Relaxed structures: CoSbS

In CoSbS, a fraction x of the S atoms was replaced by Te. Every composition used one cell of 12 atoms with 4 of these sites, and the atoms and the lattice relaxed.

Co4Sb4TeS3 (P1), relaxed in PBEsol (VASP):
12
Lattice="6.1057 -0.0525 -0.1407 -0.0499 5.8697 0.0369 -1.5917 0.0505 5.8963" pbc="T T T"
Te 1.946 3.743 0.79
Sb 4.936 5.083 0.773
Co 4.09 2.763 1.335
Co 1.183 5.866 1.6
S 3.308 0.776 2.034
Sb 0.215 2.093 2.151
Sb 4.166 3.688 3.694
S 1.151 5.108 3.751
Co 3.259 0.093 4.232
Co 0.463 3.044 4.388
Sb -0.462 0.808 5.036
S 2.53 2.141 4.971

Co2Sb2TeS (P21), relaxed in PBEsol (VASP):
{"group": "P2_1", "cell": {"a": 6.213, "b": 5.984, "c": 6.236, "beta": 106.7}, "sites": [["Co", "2a", 0.0162, 0.0064, 0.256], ["Co", "2a", 0.4986, 0.4885, 0.2709], ["S", "2a", 0.3916, 0.1347, 0.3568], ["Sb", "2a", 0.1129, 0.6418, 0.1356], ["Sb", "2a", 0.3926, 0.3676, 0.8554], ["Te", "2a", 0.1114, 0.861, 0.6379]]}

Co4Sb4Te3S (P1), relaxed in PBEsol (VASP):
12
Lattice="6.3362 0.0385 -0.1843 0.0366 6.0719 -0.0261 -1.6893 -0.0359 6.0992" pbc="T T T"
Sb 5.302 5.213 0.633
S 2.053 3.872 0.777
Co 4.257 3.09 1.35
Co 1.259 5.969 1.426
Te 3.471 0.851 2.066
Sb 0.316 2.236 2.138
Sb 4.42 3.907 3.707
Te 1.227 5.209 3.819
Co 3.464 0.01 4.431
Co 0.336 3.047 4.613
Te 2.602 2.201 5.129
Sb -0.606 0.842 5.245

CoSbTe (P21/c), relaxed in PBEsol (VASP):
{"group": "P2_1/c", "cell": {"a": 6.438, "b": 6.158, "c": 6.426, "beta": 107.4}, "sites": [["Co", "4e", 0.2521, 0.0008, 0.2516], ["Sb", "4e", 0.1338, 0.1427, 0.8646], ["Te", "4e", 0.3586, 0.6383, 0.1405]]}
